Relaxed structures: InSb3SeTe5

In InSb3SeTe5, every Sb atom was replaced by Sc or As. Each began in the structure of InSb3SeTe5, and the atoms and the lattice relaxed within its symmetry.

InSb3SeTe5 (R3m), relaxed in LDA (SIESTA):
{"group": "R3m", "cell": {"a": 4.212, "c": 57.657}, "sites": [["In", "3a", 0, 0, 0.1973], ["Sb", "3a", 0, 0, 0.2985], ["Sb", "3a", 0, 0, 0.7004], ["Sb", "3a", 0, 0, 0.8044], ["Se", "3a", 0, 0, 0.5019], ["Te", "3a", 0, 0, 0], ["Te", "3a", 0, 0, 0.1078], ["Te", "3a", 0, 0, 0.3975], ["Te", "3a", 0, 0, 0.6018], ["Te", "3a", 0, 0, 0.8904]]}

InSc3SeTe5 (R3m), unstable to distortion according to a learned potential, relaxed in rVV10 (our DFT code):
{"group": "R3m", "cell": {"a": 4.159, "c": 60.424}, "sites": [["In", "3a", 0, 0, 0.8031], ["Sc", "3a", 0, 0, 0.1962], ["Sc", "3a", 0, 0, 0.3012], ["Sc", "3a", 0, 0, 0.6982], ["Se", "3a", 0, 0, 0.5021], ["Te", "3a", 0, 0, 0.1104], ["Te", "3a", 0, 0, 0.3907], ["Te", "3a", 0, 0, 0.609], ["Te", "3a", 0, 0, 0.889], ["Te", "3a", 0, 0, 0]]}

InSc3SeTe5 (R3m), unstable to distortion according to a learned potential, relaxed in vdW-DF2 (VASP):
{"group": "R3m", "cell": {"a": 4.272, "c": 62.806}, "sites": [["In", "3a", 0, 0, 0.1964], ["Sc", "3a", 0, 0, 0.3024], ["Sc", "3a", 0, 0, 0.6985], ["Sc", "3a", 0, 0, 0.8039], ["Se", "3a", 0, 0, 0.4973], ["Te", "3a", 0, 0, 0.0001], ["Te", "3a", 0, 0, 0.1125], ["Te", "3a", 0, 0, 0.3893], ["Te", "3a", 0, 0, 0.6112], ["Te", "3a", 0, 0, 0.8883]]}

InSc3SeTe5 (R3m), unstable to distortion according to a learned potential, relaxed in LDA (SIESTA):
{"group": "R3m", "cell": {"a": 4.014, "c": 58.267}, "sites": [["In", "3a", 0, 0, 0.8031], ["Sc", "3a", 0, 0, 0.1964], ["Sc", "3a", 0, 0, 0.3012], ["Sc", "3a", 0, 0, 0.6982], ["Se", "3a", 0, 0, 0.502], ["Te", "3a", 0, 0, 0.1096], ["Te", "3a", 0, 0, 0.3918], ["Te", "3a", 0, 0, 0.6079], ["Te", "3a", 0, 0, 0.89], ["Te", "3a", 0, 0, 0.9999]]}
